Relaxed structures: NiSi2

Films of NiSi2 with (111) faces were cut to different thicknesses. Each has the bulk's composition, and bare surfaces. The in-plane lattice was held at the bulk's, and all atoms relaxed.

The (111) surface of NiSi2 (Fm-3m), 6.2 Å film, relaxed in PBEsol (GPAW):
6
Lattice="3.8177 0 0 -1.9089 3.3063 0 0 0 17.6682" pbc="T T F"
Si 0 0 6.627
Ni 0 2.204 7.313
Si 1.909 1.102 8.024
Si 0 2.204 9.644
Ni 1.909 1.102 10.355
Si 0 0 11.041
